Relaxed structures from a DFT study of Zn on Ge's site in Ge (Fd-3m)

They can include metastable forms and reference structures, such as a clean host or a free molecule. Learned potentials proposed many of the starting structures, and made any amorphous part.

A periodic cell (Ge53Zn, charge -2), relaxed in r2SCAN with forces of up to 0.13 eV/Å left:
54
Lattice="8.5147 -8.5147 0 8.5147 0 8.5147 0 -8.5147 8.5147" pbc="T T T"
Ge 2.1 -0.677 2.05
Ge 7.842 -6.412 2.052
Ge 4.968 -3.548 2.127
Ge 9.279 -10.62 3.529
Ge 6.408 -7.746 3.527
Ge 3.548 -4.964 3.571
Ge 7.813 -9.212 4.919
Ge 10.636 -6.393 4.924
Ge 4.958 -6.41 4.972
Ge 2.102 -3.554 4.974
Ge 7.827 -3.54 4.974
Ge 4.974 -0.685 4.974
Ge 9.26 -13.502 6.415
Ge 12.075 -10.656 6.388
Ge 6.399 -10.629 6.365
Ge 3.529 -7.77 6.414
Ge 9.224 -7.803 6.38
Ge 6.371 -4.954 6.388
Ge 7.798 -12.073 7.785
Ge 4.955 -9.232 7.786
Ge 10.647 -9.227 7.798
Ge 7.799 -6.381 7.798
Ge 13.496 -6.378 7.788
Ge 4.964 -3.549 7.839
Ge 10.653 -3.538 7.787
Ge 2.043 -6.473 7.862
Ge 7.891 -0.629 7.857
Ge 12.028 -13.516 9.172
Ge 9.222 -10.654 9.227
Ge 14.934 -10.609 9.17
Ge 6.373 -7.807 9.227
Ge 12.075 -7.801 9.226
Ge 9.226 -4.954 9.227
Zn 9.222 -16.321 9.276
Ge 6.387 -13.479 9.255
Ge 3.551 -10.645 9.255
Ge 10.643 -12.093 10.633
Ge 7.806 -9.222 10.643
Ge 13.517 -9.218 10.631
Ge 4.934 -6.388 10.633
Ge 10.643 -6.385 10.643
Ge 7.809 -3.512 10.632
Ge 12.043 -16.371 12.047
Ge 9.175 -13.496 12.049
Ge 14.906 -13.483 12.037
Ge 12.063 -10.637 12.037
Ge 6.386 -10.641 12.085
Ge 9.225 -7.804 12.088
Ge 13.484 -12.061 13.457
Ge 10.656 -9.235 13.492
Ge 7.794 -6.374 13.494
Ge 14.922 -16.354 14.93
Ge 12.056 -13.491 14.882
Ge 9.194 -10.625 14.928

A periodic cell (Ge53Zn, charge -1, net moment 1 μB), relaxed in r2SCAN:
54
Lattice="8.5147 -8.5147 0 8.5147 0 8.5147 0 -8.5147 8.5147" pbc="T T T"
Ge 7.846 -6.406 2.102
Ge 4.973 -3.54 2.123
Ge 2.106 -0.67 2.1
Ge 9.263 -10.628 3.526
Ge 6.4 -7.763 3.525
Ge 3.553 -4.961 3.543
Ge 7.811 -9.216 4.934
Ge 10.648 -6.382 4.943
Ge 4.962 -6.394 4.967
Ge 2.121 -3.552 4.966
Ge 7.818 -3.534 4.971
Ge 4.979 -0.696 4.97
Ge 9.26 -13.493 6.39
Ge 6.394 -10.634 6.363
Ge 12.072 -10.648 6.378
Ge 3.535 -7.767 6.391
Ge 9.228 -7.801 6.37
Ge 6.38 -4.956 6.378
Ge 7.811 -12.066 7.784
Ge 4.962 -9.218 7.783
Ge 10.648 -9.222 7.794
Ge 7.806 -6.381 7.794
Ge 13.499 -6.38 7.787
Ge 4.97 -3.544 7.825
Ge 10.648 -3.533 7.787
Ge 7.876 -0.638 7.848
Ge 2.065 -6.449 7.854
Zn 9.225 -16.316 9.244
Ge 6.404 -13.485 9.224
Ge 12.043 -13.5 9.168
Ge 3.543 -10.626 9.223
Ge 9.229 -10.647 9.216
Ge 14.931 -10.613 9.163
Ge 6.381 -7.8 9.216
Ge 12.075 -7.798 9.213
Ge 9.229 -4.956 9.214
Ge 10.652 -12.077 10.629
Ge 7.811 -9.218 10.631
Ge 13.511 -9.217 10.622
Ge 4.95 -6.378 10.628
Ge 10.647 -6.382 10.631
Ge 7.811 -3.52 10.624
Ge 12.063 -16.345 12.048
Ge 9.201 -13.48 12.049
Ge 14.911 -13.476 12.034
Ge 12.069 -10.631 12.034
Ge 6.393 -10.636 12.06
Ge 9.23 -7.799 12.062
Ge 13.487 -12.056 13.455
Ge 10.655 -9.223 13.481
Ge 7.805 -6.375 13.481
Ge 14.922 -16.344 14.903
Ge 12.068 -13.476 14.881
Ge 9.201 -10.622 14.903

A periodic cell (Ge127Zn, charge -1, net moment 1 μB), relaxed in r2SCAN:
128
Lattice="11.353 -11.353 0 11.353 0 11.353 0 -11.353 11.353" pbc="T T T"
Ge 10.685 -9.262 2.105
Ge 7.809 -6.388 2.123
Ge 4.965 -3.544 2.123
Ge 2.091 -0.668 2.104
Ge 12.097 -13.47 3.539
Ge 9.236 -10.608 3.538
Ge 6.39 -7.805 3.546
Ge 3.547 -4.963 3.546
Ge 10.644 -12.061 4.948
Ge 7.802 -9.23 4.971
Ge 13.483 -9.224 4.951
Ge 4.964 -6.388 4.965
Ge 10.65 -6.381 4.973
Ge 2.123 -3.552 4.971
Ge 7.806 -3.547 4.965
Ge 4.972 -0.703 4.973
Ge 12.071 -16.321 6.388
Ge 9.231 -13.475 6.38
Ge 14.905 -13.487 6.384
Ge 6.385 -10.633 6.388
Ge 12.062 -10.644 6.374
Ge 3.548 -7.805 6.389
Ge 9.219 -7.801 6.384
Ge 6.385 -4.968 6.388
Ge 10.643 -14.903 7.8
Ge 7.803 -12.063 7.799
Ge 13.482 -12.061 7.799
Ge 4.962 -9.235 7.807
Ge 10.644 -9.224 7.799
Ge 16.324 -9.221 7.801
Ge 2.119 -6.392 7.807
Ge 7.804 -6.387 7.816
Ge 13.485 -6.381 7.802
Ge 4.966 -3.549 7.816
Ge 10.652 -3.544 7.806
Ge 7.809 -0.701 7.806
Ge 12.097 -19.173 9.237
Ge 9.23 -16.323 9.226
Ge 14.899 -16.328 9.227
Ge 6.382 -13.476 9.226
Ge 12.064 -13.483 9.221
Ge 17.746 -13.482 9.226
Ge 3.533 -10.608 9.236
Ge 9.222 -10.642 9.221
Ge 14.904 -10.644 9.221
Ge 6.377 -7.806 9.227
Ge 12.062 -7.802 9.221
Ge 9.224 -4.96 9.226
Ge 10.648 -17.757 10.64
Ge 7.806 -14.9 10.641
Ge 13.478 -14.905 10.645
Ge 4.948 -12.058 10.64
Ge 10.643 -12.063 10.641
Ge 16.324 -12.06 10.644
Ge 7.801 -9.228 10.645
Ge 13.483 -9.224 10.64
Ge 19.177 -9.228 10.64
Ge 10.646 -6.382 10.644
Ge 16.321 -6.385 10.641
Ge 13.479 -3.529 10.64
Ge 2.075 -9.278 10.693
Ge 4.963 -6.389 10.659
Ge 7.808 -3.546 10.658
Ge 10.695 -0.657 10.689
Ge 14.882 -19.177 12.023
Ge 20.596 -13.464 12.021
Zn 12.06 -21.998 12.066
Ge 9.242 -19.176 12.082
Ge 6.386 -16.319 12.059
Ge 12.065 -16.335 12.063
Ge 17.739 -16.32 12.05
Ge 3.53 -13.463 12.082
Ge 9.224 -13.482 12.067
Ge 14.904 -13.485 12.062
Ge 6.371 -10.641 12.063
Ge 12.063 -10.643 12.064
Ge 17.753 -10.646 12.063
Ge 9.221 -7.802 12.062
Ge 14.902 -7.805 12.065
Ge 12.06 -4.953 12.063
Ge 13.482 -17.764 13.479
Ge 10.648 -14.906 13.477
Ge 16.326 -14.905 13.482
Ge 7.8 -12.058 13.477
Ge 13.484 -12.064 13.482
Ge 19.185 -12.062 13.477
Ge 4.941 -9.223 13.48
Ge 10.642 -9.222 13.482
Ge 16.326 -9.227 13.477
Ge 7.801 -6.381 13.482
Ge 13.479 -6.381 13.476
Ge 10.644 -3.522 13.478
Ge 14.891 -22.03 14.894
Ge 12.03 -19.168 14.894
Ge 17.733 -19.166 14.892
Ge 9.225 -16.323 14.899
Ge 14.893 -16.326 14.892
Ge 20.586 -16.312 14.891
Ge 6.383 -13.481 14.899
Ge 12.061 -13.483 14.903
Ge 17.748 -13.473 14.891
Ge 9.222 -10.645 14.903
Ge 14.903 -10.642 14.902
Ge 12.064 -7.803 14.902
Ge 16.318 -17.741 16.313
Ge 13.484 -14.903 16.321
Ge 19.163 -14.896 16.314
Ge 10.647 -12.059 16.324
Ge 16.326 -12.062 16.32
Ge 7.802 -9.223 16.321
Ge 13.479 -9.227 16.323
Ge 10.643 -6.381 16.32
Ge 17.74 -22.003 17.741
Ge 14.896 -19.162 17.733
Ge 20.582 -19.162 17.741
Ge 12.057 -16.319 17.741
Ge 17.741 -16.319 17.729
Ge 9.223 -13.483 17.741
Ge 14.898 -13.476 17.74
Ge 12.063 -10.643 17.753
Ge 19.159 -17.737 19.155
Ge 16.323 -14.899 19.153
Ge 13.483 -12.064 19.179
Ge 10.642 -9.223 19.179
Ge 20.589 -22.033 20.588
Ge 17.745 -19.161 20.579
Ge 14.899 -16.313 20.578
Ge 12.027 -13.47 20.589

A periodic cell (Ge127Zn, charge -2), relaxed in r2SCAN:
128
Lattice="11.353 -11.353 0 11.353 0 11.353 0 -11.353 11.353" pbc="T T T"
Ge 10.692 -9.274 2.082
Ge 7.809 -6.388 2.112
Ge 4.964 -3.546 2.112
Ge 2.08 -0.661 2.077
Ge 12.102 -13.466 3.527
Ge 9.237 -10.603 3.53
Ge 6.396 -7.799 3.551
Ge 3.553 -4.958 3.552
Ge 10.647 -12.059 4.937
Ge 13.479 -9.227 4.937
Ge 7.806 -9.238 4.967
Ge 4.965 -6.391 4.967
Ge 10.658 -6.387 4.966
Ge 2.114 -3.547 4.964
Ge 7.809 -3.544 4.968
Ge 4.965 -0.695 4.965
Ge 12.069 -16.321 6.383
Ge 9.234 -13.472 6.372
Ge 14.907 -13.488 6.375
Ge 6.385 -10.637 6.384
Ge 12.062 -10.643 6.37
Ge 3.549 -7.803 6.395
Ge 9.218 -7.798 6.377
Ge 6.386 -4.967 6.385
Ge 10.641 -14.903 7.798
Ge 7.804 -12.067 7.798
Ge 13.484 -12.065 7.793
Ge 4.967 -9.239 7.806
Ge 10.643 -9.223 7.793
Ge 16.323 -9.221 7.798
Ge 2.114 -6.388 7.807
Ge 7.806 -6.387 7.809
Ge 13.486 -6.384 7.798
Ge 4.966 -3.548 7.808
Ge 10.658 -3.548 7.807
Ge 7.807 -0.694 7.808
Ge 12.103 -19.177 9.24
Ge 9.234 -16.329 9.226
Ge 14.903 -16.328 9.22
Ge 6.378 -13.473 9.226
Ge 12.066 -13.485 9.217
Ge 17.747 -13.485 9.219
Ge 3.53 -10.604 9.236
Ge 9.221 -10.64 9.217
Ge 14.904 -10.647 9.216
Ge 6.377 -7.802 9.221
Ge 12.061 -7.802 9.216
Ge 9.221 -4.958 9.22
Ge 10.646 -17.765 10.643
Ge 7.802 -14.907 10.633
Ge 13.48 -14.91 10.642
Ge 4.942 -12.062 10.641
Ge 10.64 -12.067 10.637
Ge 16.33 -12.061 10.641
Ge 7.796 -9.227 10.642
Ge 13.486 -9.221 10.637
Ge 19.185 -9.227 10.644
Ge 10.647 -6.378 10.64
Ge 16.327 -6.382 10.634
Ge 13.481 -3.523 10.641
Ge 2.08 -9.278 10.695
Ge 4.966 -6.387 10.657
Ge 7.806 -3.548 10.656
Ge 10.696 -0.662 10.694
Ge 14.884 -19.174 12.022
Ge 20.593 -13.466 12.021
Zn 12.06 -21.996 12.07
Ge 9.242 -19.175 12.1
Ge 6.386 -16.319 12.069
Ge 12.059 -16.331 12.061
Ge 17.739 -16.32 12.055
Ge 3.53 -13.464 12.097
Ge 9.218 -13.487 12.061
Ge 14.904 -13.484 12.053
Ge 6.374 -10.648 12.061
Ge 12.062 -10.643 12.057
Ge 17.75 -10.639 12.062
Ge 9.222 -7.802 12.053
Ge 14.907 -7.799 12.06
Ge 12.066 -4.955 12.06
Ge 13.48 -17.763 13.477
Ge 10.64 -14.909 13.483
Ge 16.324 -14.902 13.481
Ge 7.798 -12.068 13.483
Ge 13.486 -12.065 13.481
Ge 19.184 -12.06 13.476
Ge 4.943 -9.227 13.476
Ge 10.641 -9.223 13.481
Ge 16.328 -9.22 13.483
Ge 7.804 -6.385 13.481
Ge 13.486 -6.379 13.482
Ge 10.647 -3.525 13.476
Ge 14.885 -22.035 14.88
Ge 12.023 -19.171 14.882
Ge 17.73 -19.166 14.888
Ge 9.219 -16.328 14.906
Ge 14.894 -16.327 14.887
Ge 20.585 -16.311 14.888
Ge 6.375 -13.487 14.905
Ge 12.059 -13.484 14.901
Ge 17.748 -13.472 14.888
Ge 9.221 -10.647 14.902
Ge 14.904 -10.639 14.902
Ge 12.066 -7.802 14.901
Ge 16.319 -17.741 16.314
Ge 13.486 -14.906 16.319
Ge 19.161 -14.898 16.314
Ge 10.643 -12.064 16.327
Ge 16.325 -12.067 16.319
Ge 7.801 -9.221 16.319
Ge 13.482 -9.225 16.327
Ge 10.64 -6.383 16.319
Ge 17.74 -22.003 17.736
Ge 14.892 -19.167 17.724
Ge 20.587 -19.167 17.741
Ge 12.055 -16.318 17.737
Ge 17.739 -16.319 17.732
Ge 9.221 -13.483 17.75
Ge 14.892 -13.473 17.741
Ge 12.062 -10.644 17.749
Ge 19.161 -17.741 19.153
Ge 16.319 -14.9 19.154
Ge 13.481 -12.062 19.179
Ge 10.647 -9.226 19.181
Ge 20.597 -22.035 20.592
Ge 17.75 -19.168 20.579
Ge 14.893 -16.312 20.58
Ge 12.024 -13.464 20.59

A periodic cell (Ge53Zn, charge -1, net moment 1 μB), relaxed in HSE06:
54
Lattice="8.5147 -8.5147 0 8.5147 0 8.5147 0 -8.5147 8.5147" pbc="T T T"
Ge 7.835 -6.398 2.12
Ge 4.971 -3.543 2.125
Ge 2.115 -0.679 2.119
Ge 9.258 -10.634 3.531
Ge 6.395 -7.769 3.532
Ge 3.549 -4.964 3.546
Ge 7.811 -9.218 4.937
Ge 10.651 -6.378 4.944
Ge 4.964 -6.392 4.966
Ge 2.122 -3.55 4.967
Ge 7.818 -3.536 4.968
Ge 4.978 -0.695 4.967
Ge 9.265 -13.495 6.389
Ge 12.078 -10.651 6.377
Ge 6.393 -10.634 6.369
Ge 3.534 -7.763 6.388
Ge 9.229 -7.8 6.371
Ge 6.377 -4.951 6.378
Ge 7.817 -12.067 7.78
Ge 4.961 -9.212 7.779
Ge 10.652 -9.223 7.789
Ge 2.073 -6.443 7.848
Ge 7.806 -6.377 7.79
Ge 13.499 -6.386 7.782
Ge 4.969 -3.545 7.825
Ge 10.643 -3.531 7.782
Ge 7.868 -0.645 7.841
Zn 9.225 -16.317 9.241
Ge 6.404 -13.486 9.216
Ge 12.045 -13.499 9.166
Ge 3.543 -10.625 9.216
Ge 9.231 -10.645 9.217
Ge 14.927 -10.616 9.16
Ge 6.382 -7.798 9.217
Ge 12.077 -7.802 9.216
Ge 9.226 -4.952 9.216
Ge 10.655 -12.078 10.624
Ge 7.813 -9.215 10.631
Ge 13.513 -9.223 10.622
Ge 4.95 -6.375 10.624
Ge 10.645 -6.384 10.628
Ge 7.805 -3.517 10.621
Ge 14.91 -13.477 12.035
Ge 12.068 -10.632 12.035
Ge 12.066 -16.34 12.051
Ge 9.206 -13.477 12.051
Ge 6.393 -10.636 12.06
Ge 9.23 -7.799 12.07
Ge 13.489 -12.055 13.453
Ge 10.657 -9.226 13.483
Ge 7.803 -6.372 13.483
Ge 14.922 -16.349 14.9
Ge 12.071 -13.474 14.885
Ge 9.196 -10.622 14.901

A periodic cell (Ge53Zn, charge -2), relaxed in HSE06:
54
Lattice="8.5147 -8.5147 0 8.5147 0 8.5147 0 -8.5147 8.5147" pbc="T T T"
Ge 7.833 -6.403 2.07
Ge 4.967 -3.547 2.125
Ge 2.109 -0.685 2.07
Ge 9.275 -10.63 3.536
Ge 6.401 -7.752 3.535
Ge 3.549 -4.965 3.567
Ge 7.813 -9.216 4.924
Ge 10.639 -6.39 4.928
Ge 4.959 -6.404 4.973
Ge 2.111 -3.555 4.973
Ge 7.82 -3.54 4.973
Ge 4.974 -0.693 4.973
Ge 9.255 -13.496 6.407
Ge 12.071 -10.652 6.391
Ge 6.396 -10.632 6.369
Ge 3.532 -7.773 6.407
Ge 9.225 -7.803 6.379
Ge 6.375 -4.958 6.391
Ge 7.798 -12.072 7.788
Ge 4.955 -9.232 7.787
Ge 10.645 -9.224 7.799
Ge 2.057 -6.455 7.848
Ge 7.803 -6.384 7.799
Ge 13.497 -6.377 7.789
Ge 4.965 -3.548 7.831
Ge 10.653 -3.537 7.788
Ge 7.874 -0.644 7.84
Ge 12.035 -13.508 9.178
Ge 9.222 -10.652 9.226
Ge 14.928 -10.616 9.175
Ge 6.375 -7.808 9.226
Ge 12.074 -7.799 9.225
Ge 9.228 -4.956 9.225
Zn 9.221 -16.322 9.272
Ge 6.386 -13.477 9.257
Ge 3.551 -10.645 9.256
Ge 10.642 -12.087 10.633
Ge 7.805 -9.224 10.641
Ge 13.513 -9.218 10.63
Ge 4.94 -6.388 10.633
Ge 10.644 -6.385 10.641
Ge 7.81 -3.519 10.631
Ge 14.906 -13.483 12.041
Ge 12.063 -10.636 12.04
Ge 12.052 -16.367 12.054
Ge 9.178 -13.489 12.055
Ge 6.385 -10.643 12.081
Ge 9.225 -7.805 12.08
Ge 13.484 -12.06 13.456
Ge 10.653 -9.232 13.488
Ge 7.797 -6.377 13.488
Ge 14.916 -16.35 14.92
Ge 12.059 -13.488 14.885
Ge 9.196 -10.631 14.92

A periodic cell (Ge53Zn), relaxed in HSE06:
54
Lattice="8.5147 -8.5147 0 8.5147 0 8.5147 0 -8.5147 8.5147" pbc="T T T"
Ge 7.836 -6.396 2.175
Ge 4.974 -3.541 2.154
Ge 2.12 -0.676 2.176
Ge 3.548 -4.966 3.548
Ge 9.248 -10.639 3.551
Ge 6.388 -7.779 3.551
Ge 7.811 -9.218 4.972
Ge 4.963 -6.381 4.99
Ge 10.658 -6.371 4.978
Ge 2.133 -3.553 4.99
Ge 7.813 -3.528 4.991
Ge 4.986 -0.702 4.991
Ge 9.263 -13.491 6.399
Ge 6.392 -10.635 6.386
Ge 12.078 -10.646 6.389
Ge 3.538 -7.764 6.398
Ge 9.233 -7.796 6.384
Ge 6.383 -4.951 6.389
Ge 7.825 -12.06 7.807
Ge 4.97 -9.204 7.806
Ge 10.654 -9.218 7.81
Ge 7.811 -6.375 7.81
Ge 13.497 -6.387 7.808
Ge 4.973 -3.541 7.841
Ge 10.642 -3.531 7.81
Ge 2.083 -6.435 7.877
Ge 7.862 -0.647 7.87
Zn 9.23 -16.317 9.247
Ge 6.415 -13.491 9.214
Ge 12.054 -13.49 9.184
Ge 3.538 -10.613 9.215
Ge 9.238 -10.638 9.23
Ge 14.924 -10.619 9.18
Ge 6.39 -7.79 9.23
Ge 12.076 -7.802 9.228
Ge 9.227 -4.953 9.229
Ge 10.661 -12.066 10.645
Ge 7.82 -9.208 10.646
Ge 13.506 -9.222 10.644
Ge 4.963 -6.367 10.647
Ge 10.645 -6.385 10.645
Ge 7.807 -3.522 10.644
Ge 12.081 -16.323 12.07
Ge 9.222 -13.466 12.068
Ge 14.913 -13.471 12.056
Ge 6.401 -10.629 12.06
Ge 12.072 -10.631 12.055
Ge 9.233 -7.796 12.077
Ge 13.492 -12.051 13.48
Ge 10.656 -9.219 13.503
Ge 7.81 -6.372 13.503
Ge 14.924 -16.342 14.908
Ge 12.077 -13.466 14.902
Ge 9.203 -10.62 14.909

A periodic cell (Ge53Zn, charge -1, net moment 1 μB), relaxed in DD-RSH-CAM:
54
Lattice="8.5147 -8.5147 0 8.5147 0 8.5147 0 -8.5147 8.5147" pbc="T T T"
Ge 7.826 -6.388 2.122
Ge 4.971 -3.543 2.124
Ge 2.125 -0.688 2.121
Ge 9.26 -10.636 3.532
Ge 6.394 -7.767 3.533
Ge 3.549 -4.964 3.546
Ge 7.811 -9.218 4.935
Ge 10.651 -6.378 4.943
Ge 4.962 -6.392 4.967
Ge 2.122 -3.551 4.968
Ge 7.818 -3.535 4.969
Ge 4.979 -0.695 4.968
Ge 9.265 -13.495 6.389
Ge 12.078 -10.651 6.377
Ge 6.394 -10.634 6.367
Ge 3.534 -7.762 6.388
Ge 9.229 -7.8 6.371
Ge 6.377 -4.951 6.378
Ge 7.816 -12.067 7.779
Ge 4.961 -9.213 7.778
Ge 10.652 -9.223 7.79
Ge 2.073 -6.442 7.845
Ge 7.805 -6.377 7.79
Ge 13.499 -6.385 7.781
Ge 4.969 -3.545 7.826
Ge 10.644 -3.531 7.781
Ge 7.867 -0.646 7.837
Ge 6.4 -13.482 9.216
Ge 12.044 -13.5 9.164
Ge 3.546 -10.629 9.216
Ge 9.231 -10.646 9.217
Ge 14.928 -10.615 9.158
Ge 6.381 -7.798 9.216
Ge 12.078 -7.802 9.215
Ge 9.226 -4.951 9.216
Zn 9.224 -16.317 9.25
Ge 10.656 -12.079 10.624
Ge 7.813 -9.215 10.631
Ge 13.515 -9.223 10.622
Ge 4.948 -6.375 10.625
Ge 10.645 -6.385 10.629
Ge 7.805 -3.515 10.621
Ge 14.91 -13.477 12.033
Ge 12.068 -10.632 12.033
Ge 12.068 -16.341 12.052
Ge 9.205 -13.475 12.053
Ge 6.393 -10.636 12.06
Ge 9.23 -7.799 12.071
Ge 13.489 -12.055 13.453
Ge 10.658 -9.227 13.484
Ge 7.802 -6.371 13.484
Ge 14.922 -16.349 14.9
Ge 12.07 -13.474 14.884
Ge 9.196 -10.623 14.9

A periodic cell (Ge53Zn, charge -2), relaxed in DD-RSH-CAM:
54
Lattice="8.5147 -8.5147 0 8.5147 0 8.5147 0 -8.5147 8.5147" pbc="T T T"
Ge 7.824 -6.393 2.075
Ge 4.967 -3.547 2.129
Ge 2.119 -0.694 2.074
Ge 9.276 -10.631 3.538
Ge 6.4 -7.751 3.536
Ge 3.547 -4.966 3.568
Ge 7.814 -9.214 4.922
Ge 10.639 -6.391 4.927
Ge 4.958 -6.404 4.974
Ge 2.11 -3.555 4.974
Ge 7.82 -3.539 4.975
Ge 4.974 -0.693 4.974
Ge 9.255 -13.495 6.407
Ge 12.071 -10.653 6.391
Ge 6.397 -10.631 6.366
Ge 3.532 -7.773 6.407
Ge 9.225 -7.803 6.38
Ge 6.374 -4.958 6.391
Ge 7.798 -12.071 7.786
Ge 4.956 -9.232 7.786
Ge 10.646 -9.225 7.799
Ge 2.059 -6.454 7.844
Ge 7.803 -6.383 7.799
Ge 13.495 -6.377 7.788
Ge 4.965 -3.549 7.832
Ge 10.653 -3.538 7.787
Ge 7.872 -0.646 7.835
Ge 12.035 -13.509 9.176
Ge 9.222 -10.652 9.226
Ge 14.929 -10.616 9.172
Ge 6.375 -7.808 9.226
Ge 12.074 -7.8 9.226
Ge 9.228 -4.955 9.226
Zn 9.221 -16.323 9.279
Ge 6.381 -13.473 9.253
Ge 3.555 -10.65 9.253
Ge 10.643 -12.088 10.633
Ge 7.806 -9.223 10.641
Ge 13.515 -9.218 10.63
Ge 4.938 -6.388 10.633
Ge 10.643 -6.386 10.641
Ge 7.809 -3.517 10.631
Ge 14.906 -13.482 12.039
Ge 12.064 -10.636 12.038
Ge 12.053 -16.367 12.056
Ge 9.178 -13.487 12.058
Ge 6.386 -10.642 12.082
Ge 9.225 -7.804 12.082
Ge 13.484 -12.06 13.455
Ge 10.655 -9.234 13.488
Ge 7.796 -6.375 13.488
Ge 14.915 -16.349 14.92
Ge 12.058 -13.489 14.883
Ge 9.197 -10.632 14.919

A periodic cell (Ge53Zn), relaxed in DD-RSH-CAM:
54
Lattice="8.5147 -8.5147 0 8.5147 0 8.5147 0 -8.5147 8.5147" pbc="T T T"
Ge 7.826 -6.385 2.178
Ge 4.974 -3.541 2.152
Ge 2.131 -0.686 2.18
Ge 3.548 -4.966 3.547
Ge 9.249 -10.641 3.553
Ge 6.386 -7.778 3.552
Ge 7.81 -9.219 4.971
Ge 4.961 -6.381 4.99
Ge 10.659 -6.37 4.977
Ge 2.133 -3.554 4.99
Ge 7.812 -3.527 4.991
Ge 4.987 -0.702 4.991
Ge 9.264 -13.491 6.399
Ge 6.393 -10.635 6.387
Ge 12.078 -10.646 6.388
Ge 3.538 -7.763 6.398
Ge 9.233 -7.796 6.382
Ge 6.383 -4.951 6.389
Ge 7.825 -12.06 7.805
Ge 4.969 -9.204 7.805
Ge 10.654 -9.218 7.809
Ge 7.811 -6.375 7.81
Ge 13.497 -6.387 7.807
Ge 4.973 -3.542 7.841
Ge 10.642 -3.53 7.809
Ge 2.082 -6.434 7.875
Ge 7.862 -0.648 7.866
Ge 6.411 -13.488 9.214
Ge 12.053 -13.491 9.181
Ge 3.542 -10.617 9.215
Ge 9.238 -10.639 9.229
Ge 14.925 -10.619 9.177
Ge 6.389 -7.79 9.229
Ge 12.077 -7.802 9.228
Ge 9.227 -4.953 9.229
Zn 9.23 -16.318 9.259
Ge 10.662 -12.067 10.645
Ge 7.821 -9.208 10.646
Ge 13.508 -9.223 10.643
Ge 4.962 -6.366 10.647
Ge 10.644 -6.385 10.645
Ge 7.806 -3.521 10.643
Ge 12.083 -16.324 12.072
Ge 9.222 -13.464 12.07
Ge 14.913 -13.471 12.054
Ge 6.401 -10.629 12.059
Ge 12.072 -10.63 12.054
Ge 9.233 -7.796 12.079
Ge 13.492 -12.051 13.48
Ge 10.658 -9.22 13.504
Ge 7.809 -6.371 13.504
Ge 14.923 -16.343 14.908
Ge 12.077 -13.466 14.903
Ge 9.202 -10.621 14.909
